Relaxed structures: Ir2Rh3

Films of Ir2Rh3 with (010) faces were cut to different thicknesses. Each has the bulk's composition, and bare surfaces. The in-plane lattice was held at the bulk's, and all atoms relaxed.

Ir2Rh3 (P21/m), relaxed in PBEsol:
{"group": "P2_1/m", "cell": {"a": 6.003, "b": 3.801, "c": 6.007, "beta": 90.05}, "sites": [["Ir", "2e", 0.2498, 0.75, 0.7481], ["Ir", "2e", 0.4511, 0.75, 0.3513], ["Rh", "2e", 0.0514, 0.75, 0.1488], ["Rh", "2e", 0.1504, 0.25, 0.4493], ["Rh", "2e", 0.3519, 0.25, 0.0482]]}

The (010) surface of Ir2Rh3 (P21/m), 3.8 Å film, relaxed in r2SCAN:
10
Lattice="6.0377 -0.0004 0 -0.0052 6.0323 0 0 0 14.9008" pbc="T T F"
Rh 0.822 0.398 6.539
Rh 5.767 3.849 6.503
Rh 3.334 5.193 6.509
Ir 2.135 2.633 6.64
Ir 4.517 1.483 6.713
Ir 1.516 4.549 8.188
Ir 3.897 3.399 8.261
Rh 2.699 0.839 8.392
Rh 0.265 2.183 8.398
Rh 5.211 5.634 8.362

The (010) surface of Ir2Rh3 (P21/m), 3.8 Å film, relaxed in PBEsol:
10
Lattice="6.0075 0 0 -0.0048 6.0028 0 0 0 14.9008" pbc="T T F"
Rh 5.731 3.845 6.521
Rh 3.314 5.153 6.525
Rh 0.837 0.38 6.555
Ir 2.122 2.636 6.628
Ir 4.494 1.48 6.686
Ir 1.508 4.523 8.215
Ir 3.88 3.367 8.272
Rh 5.165 5.623 8.346
Rh 2.688 0.849 8.376
Rh 0.271 2.157 8.38

The (010) surface of Ir2Rh3 (P21/m), 5.7 Å film, relaxed in r2SCAN:
15
Lattice="6.0377 -0.0004 0 -0.0052 6.0323 0 0 0 16.8018" pbc="T T F"
Rh 0.874 0.346 6.55
Ir 4.496 1.517 6.604
Ir 2.144 2.701 6.606
Rh 5.759 3.883 6.555
Rh 3.32 5.132 6.563
Rh 2.703 0.868 8.401
Rh 0.293 2.114 8.401
Ir 3.926 3.343 8.401
Ir 1.499 4.532 8.401
Rh 5.151 5.717 8.401
Ir 4.496 1.517 10.197
Ir 2.144 2.701 10.195
Rh 5.759 3.883 10.247
Rh 3.32 5.132 10.238
Rh 0.874 0.346 10.252

The (010) surface of Ir2Rh3 (P21/m), 5.7 Å film, relaxed in PBEsol:
15
Lattice="6.0075 0 0 -0.0048 6.0028 0 0 0 16.8018" pbc="T T F"
Rh 0.875 0.339 6.559
Ir 4.479 1.506 6.606
Ir 2.128 2.69 6.608
Rh 5.726 3.869 6.563
Rh 3.304 5.107 6.57
Rh 2.692 0.871 8.401
Rh 0.294 2.103 8.401
Ir 3.906 3.323 8.401
Ir 1.492 4.511 8.401
Rh 5.12 5.692 8.401
Rh 0.875 0.339 10.242
Ir 4.479 1.506 10.195
Ir 2.128 2.69 10.193
Rh 5.726 3.869 10.238
Rh 3.304 5.107 10.231

The (010) surface of Ir2Rh3 (P21/m), 7.6 Å film, relaxed in r2SCAN:
20
Lattice="6.0377 -0.0004 0 -0.0052 6.0323 0 0 0 18.7021" pbc="T T F"
Rh 0.856 0.361 6.526
Rh 5.768 3.871 6.535
Rh 3.331 5.133 6.543
Ir 4.494 1.492 6.592
Ir 2.135 2.688 6.589
Ir 1.509 4.522 8.339
Rh 2.711 0.898 8.409
Rh 0.291 2.111 8.41
Ir 3.914 3.31 8.363
Rh 5.139 5.73 8.391
Rh 0.894 0.302 10.311
Ir 2.119 2.722 10.339
Rh 5.741 3.921 10.292
Rh 3.321 5.134 10.293
Ir 4.524 1.509 10.363
Ir 3.898 3.343 12.113
Ir 1.538 4.54 12.111
Rh 2.701 0.899 12.159
Rh 0.265 2.161 12.167
Rh 5.176 5.671 12.176

The (010) surface of Ir2Rh3 (P21/m), 7.6 Å film, relaxed in PBEsol:
20
Lattice="6.0075 0 0 -0.0048 6.0028 0 0 0 18.7021" pbc="T T F"
Rh 0.862 0.35 6.543
Rh 5.733 3.859 6.548
Ir 4.477 1.488 6.597
Ir 2.122 2.679 6.595
Rh 3.311 5.109 6.554
Rh 2.699 0.894 8.409
Rh 0.291 2.102 8.408
Ir 3.897 3.297 8.374
Ir 1.5 4.503 8.353
Rh 5.111 5.7 8.393
Rh 0.891 0.302 10.309
Ir 4.502 1.5 10.349
Ir 2.106 2.706 10.328
Rh 5.711 3.9 10.294
Rh 3.304 5.109 10.293
Rh 2.691 0.894 12.148
Ir 3.881 3.324 12.107
Ir 1.526 4.515 12.105
Rh 0.269 2.144 12.154
Rh 5.14 5.652 12.159
